Orthorhombic Mn5Co from first principles

The starting structure is a calculated one from the Alexandria database (agm003196867).

r2SCAN: meta-GGA DFT (VASP), gave the structure
PBEsol: plane-wave DFT (VASP), relaxed for itself
RPA@r2SCAN: random-phase approximation (VASP), at the r2SCAN geometry

Computing times, on virtual CPUs of a shared Intel Xeon server
Method | k-points | One run
r2SCAN (VASP) | 14×9×14 | not given
r2SCAN (GPAW) | 14×9×14 | 13 min on 8 CPUs
PBEsol (VASP) | 14×9×14 | not given
v2-sregTM (VASP) | 14×9×14 | not given
r2SCAN+rVV10 (VASP) | 14×9×14 | not given
RPA@r2SCAN (VASP) | n/a | not given
One run is the wall time to compute the 6-atom cell from scratch, at fixed geometry with those k-points, plus any analysis of its bands, orbitals and charges, which differs between methods. The RPA's time for a cell covers about twenty starts of its program, on the primitive cell and several k-meshes, which count as one run.

The properties listed below are for a state with no moment on Co or Mn. The formation energy's elemental references include antiferromagnetic fcc Mn. The RPA's numerical error is about 5 meV per atom in a crystal with a clear gap and 15 in one without, or at times three times that, so it doesn't resolve smaller differences. Its formation energies count from magnetic elements whose own energies can be 0.1 to 0.2 eV per atom off. The density of states is a broadened average over interpolated bands, and can be 20% or more from the value at the Fermi level itself. A review of the runs doubts the formation energy from r2SCAN (VASP) and r2SCAN+rVV10 (VASP), as a missing or small moment may come from starting with too little spin, or none.

data_Mn5Co
_symmetry_space_group_name_H-M 'Amm2'
_symmetry_Int_Tables_number 38
_cell_length_a 3.931
_cell_length_b 2.449
_cell_length_c 12.838
_cell_angle_alpha 90
_cell_angle_beta 90
_cell_angle_gamma 90
loop_
_atom_site_label
_atom_site_fract_x
_atom_site_fract_y
_atom_site_fract_z
Mn1 0 0 0.9995
Mn2 0 0 0.6676
Mn3 0 0 0.3345
Mn4 0.5 0 0.89
Mn5 0.5 0 0.559
Co1 0.5 0 0.2224

At 0 K, the machine-learned potential SevenNet-0 finds it unstable, with imaginary vibration in a supercell of 48 atoms (down to 118i cm⁻¹). In r2SCAN it is unstable against its elements.

Method | Formation energy (eV/atom) | Volume per atom (Å³) | Density of states at E_F (states/eV per atom)
r2SCAN | 0.461 | 10.30 | 1.22
PBEsol | −0.053 | 10.20 | 1.26
RPA@r2SCAN | 0.033 | n/a | n/a

It has no band gap in r2SCAN, and the states at the Fermi level are mainly Mn d. The force field MEAM disagrees on the volume per atom, giving 12.10 Å³.